Relaxed structures: RbLiCl2

A uniaxial stress strained RbLiCl2 along [001]. Positive strain is tensile. Indices refer to the conventional cell of the ordered crystal (P4/nmm). The atoms and the rest of the lattice relaxed, so that the only stress is the imposed one.

RbLiCl2 (P4/nmm), relaxed in r2SCAN+D3(BJ) (our DFT code):
{"group": "P4/nmm", "origin": 2, "cell": {"a": 4.726, "c": 9.06}, "sites": [["Cl", "2a", 0.25, 0.75, 0], ["Cl", "2c", 0.25, 0.25, 0.3396], ["Li", "2c", 0.25, 0.25, 0.0843], ["Rb", "2c", 0.25, 0.25, 0.6969]]}

RbLiCl2 (P4/nmm), +0.8% uniaxial strain along [001], relaxed in r2SCAN (our DFT code):
{"group": "P4/nmm", "origin": 2, "cell": {"a": 4.763, "c": 9.233}, "sites": [["Cl", "2a", 0.25, 0.75, 0], ["Cl", "2c", 0.25, 0.25, 0.3374], ["Li", "2c", 0.25, 0.25, 0.0841], ["Rb", "2c", 0.25, 0.25, 0.6955]]}

RbLiCl2 (P4/nmm), +0.8% uniaxial strain along [001], relaxed in PBEsol (VASP):
{"group": "P4/nmm", "origin": 2, "cell": {"a": 4.714, "c": 9.173}, "sites": [["Cl", "2a", 0.25, 0.75, 0], ["Cl", "2c", 0.25, 0.25, 0.3379], ["Li", "2c", 0.25, 0.25, 0.0839], ["Rb", "2c", 0.25, 0.25, 0.6943]]}

RbLiCl2 (P4/nmm), +1.6% uniaxial strain along [001], relaxed in r2SCAN (our DFT code):
{"group": "P4/nmm", "origin": 2, "cell": {"a": 4.76, "c": 9.306}, "sites": [["Cl", "2a", 0.25, 0.75, 0], ["Cl", "2c", 0.25, 0.25, 0.3365], ["Li", "2c", 0.25, 0.25, 0.084], ["Rb", "2c", 0.25, 0.25, 0.6952]]}

RbLiCl2 (P4/nmm), +1.6% uniaxial strain along [001], relaxed in PBEsol (VASP):
{"group": "P4/nmm", "origin": 2, "cell": {"a": 4.711, "c": 9.246}, "sites": [["Cl", "2a", 0.25, 0.75, 0], ["Cl", "2c", 0.25, 0.25, 0.337], ["Li", "2c", 0.25, 0.25, 0.0838], ["Rb", "2c", 0.25, 0.25, 0.6939]]}

RbLiCl2 (P4/nmm), +2.4% uniaxial strain along [001], relaxed in r2SCAN (our DFT code):
{"group": "P4/nmm", "origin": 2, "cell": {"a": 4.757, "c": 9.38}, "sites": [["Cl", "2a", 0.25, 0.75, 0], ["Cl", "2c", 0.25, 0.25, 0.3355], ["Li", "2c", 0.25, 0.25, 0.0839], ["Rb", "2c", 0.25, 0.25, 0.695]]}

RbLiCl2 (P4/nmm), +2.4% uniaxial strain along [001], relaxed in PBEsol (VASP):
{"group": "P4/nmm", "origin": 2, "cell": {"a": 4.708, "c": 9.318}, "sites": [["Cl", "2a", 0.25, 0.75, 0], ["Cl", "2c", 0.25, 0.25, 0.336], ["Li", "2c", 0.25, 0.25, 0.0837], ["Rb", "2c", 0.25, 0.25, 0.6936]]}

RbLiCl2 (P4/nmm), +2.4% uniaxial strain along [001], relaxed in r2SCAN+D3(BJ) (our DFT code):
{"group": "P4/nmm", "origin": 2, "cell": {"a": 4.716, "c": 9.277}, "sites": [["Cl", "2a", 0.25, 0.75, 0], ["Cl", "2c", 0.25, 0.25, 0.3371], ["Li", "2c", 0.25, 0.25, 0.0842], ["Rb", "2c", 0.25, 0.25, 0.6957]]}

RbLiCl2 (P4/nmm), +2.4% uniaxial strain along [001], other dimensions held, relaxed in r2SCAN (our DFT code):
{"group": "P4/nmm", "origin": 2, "cell": {"a": 4.766, "c": 9.38}, "sites": [["Cl", "2a", 0.25, 0.75, 0], ["Cl", "2c", 0.25, 0.25, 0.3354], ["Li", "2c", 0.25, 0.25, 0.0838], ["Rb", "2c", 0.25, 0.25, 0.6949]]}

RbLiCl2 (P4/nmm), +2.4% uniaxial strain along [001], other dimensions held, relaxed in PBEsol (VASP):
{"group": "P4/nmm", "origin": 2, "cell": {"a": 4.718, "c": 9.318}, "sites": [["Cl", "2a", 0.25, 0.75, 0], ["Cl", "2c", 0.25, 0.25, 0.3358], ["Li", "2c", 0.25, 0.25, 0.0836], ["Rb", "2c", 0.25, 0.25, 0.6936]]}
